Relaxed structures: Ba2SrTi3O9

A uniaxial stress strained Ba2SrTi3O9 along [010]. Positive strain is tensile. Indices refer to the conventional cell of the ordered crystal (Pmm2). On the tetragonal axes of the simpler crystal in which Ti and Sr aren't told apart, [010] is of the type <001>. The atoms and the rest of the lattice relaxed, so that the only stress is the imposed one.

Ba2SrTi3O9 (Pmm2), -1% uniaxial strain along [010], relaxed in PBE:
{"group": "Pmm2", "cell": {"a": 3.97, "b": 11.774, "c": 4.169}, "sites": [["Ba", "2h", 0.5, 0.331, 0.4106], ["O", "1a", 0, 0, 0.9598], ["O", "1b", 0, 0.5, 0.4569], ["O", "1d", 0.5, 0.5, 0.9394], ["O", "2g", 0, 0.159, 0.4575], ["O", "2g", 0, 0.3316, 0.9392], ["O", "2h", 0.5, 0.1617, 0.9417], ["Sr", "1c", 0.5, 0, 0.3865], ["Ti", "1b", 0, 0.5, 0.8934], ["Ti", "2g", 0, 0.1626, 0.8929]]}

Ba2SrTi3O9 (Pmm2), +1% uniaxial strain along [010], relaxed in PBE:
{"group": "Pmm2", "cell": {"a": 3.957, "b": 12.011, "c": 4.108}, "sites": [["Ba", "2h", 0.5, 0.3311, 0.4138], ["O", "1a", 0, 0, 0.9508], ["O", "1b", 0, 0.5, 0.4528], ["O", "1d", 0.5, 0.5, 0.9408], ["O", "2g", 0, 0.1592, 0.4531], ["O", "2g", 0, 0.3315, 0.9348], ["O", "2h", 0.5, 0.1614, 0.9433], ["Sr", "1c", 0.5, 0, 0.3942], ["Ti", "1b", 0, 0.5, 0.8973], ["Ti", "2g", 0, 0.1623, 0.8971]]}

Ba2SrTi3O9 (Pmm2), +2% uniaxial strain along [010], relaxed in PBE:
{"group": "Pmm2", "cell": {"a": 3.95, "b": 12.13, "c": 4.085}, "sites": [["Ba", "2h", 0.5, 0.3311, 0.4147], ["O", "1a", 0, 0, 0.9475], ["O", "1b", 0, 0.5, 0.4513], ["O", "1d", 0.5, 0.5, 0.9414], ["O", "2g", 0, 0.1592, 0.4516], ["O", "2g", 0, 0.3314, 0.9333], ["O", "2h", 0.5, 0.1612, 0.944], ["Sr", "1c", 0.5, 0, 0.3967], ["Ti", "1b", 0, 0.5, 0.8987], ["Ti", "2g", 0, 0.1621, 0.8986]]}

Ba2SrTi3O9 (Pmm2), +2% uniaxial strain along [010], other dimensions held, relaxed in PBE:
{"group": "Pmm2", "cell": {"a": 3.964, "b": 12.13, "c": 4.135}, "sites": [["Ba", "2h", 0.5, 0.3311, 0.4117], ["O", "1a", 0, 0, 0.9516], ["O", "1b", 0, 0.5, 0.4558], ["O", "1d", 0.5, 0.5, 0.9425], ["O", "2g", 0, 0.159, 0.4563], ["O", "2g", 0, 0.3314, 0.9343], ["O", "2h", 0.5, 0.1615, 0.9457], ["Sr", "1c", 0.5, 0, 0.3885], ["Ti", "1b", 0, 0.5, 0.8952], ["Ti", "2g", 0, 0.1621, 0.8952]]}
